Relaxed structures: MgSiO3

In MgSiO3, every O atom was replaced by S or Se. Each began in the structure of MgSiO3, and the atoms and the lattice relaxed within its symmetry.

MgSiS3 (C2/c), relaxed in PBEsol (VASP):
{"group": "C2/c", "cell": {"a": 11.825, "b": 11.056, "c": 6.184, "beta": 103.28}, "sites": [["Mg", "4e", 0, 0.1033, 0.75], ["Mg", "4e", 0, 0.2752, 0.25], ["S", "8f", 0.1138, 0.0864, 0.1483], ["S", "8f", 0.1325, 0.2549, 0.6228], ["S", "8f", 0.1364, 0.4299, 0.085], ["Si", "8f", 0.202, 0.4124, 0.7844]]}

MgSiSe3 (C2/c), relaxed in PBEsol (VASP):
{"group": "C2/c", "cell": {"a": 12.608, "b": 11.655, "c": 6.565, "beta": 104.7}, "sites": [["Mg", "4e", 0, 0.1102, 0.75], ["Mg", "4e", 0, 0.2707, 0.25], ["Se", "8f", 0.1108, 0.0826, 0.1496], ["Se", "8f", 0.1318, 0.4293, 0.0704], ["Se", "8f", 0.137, 0.2485, 0.6173], ["Si", "8f", 0.2026, 0.4133, 0.7778]]}
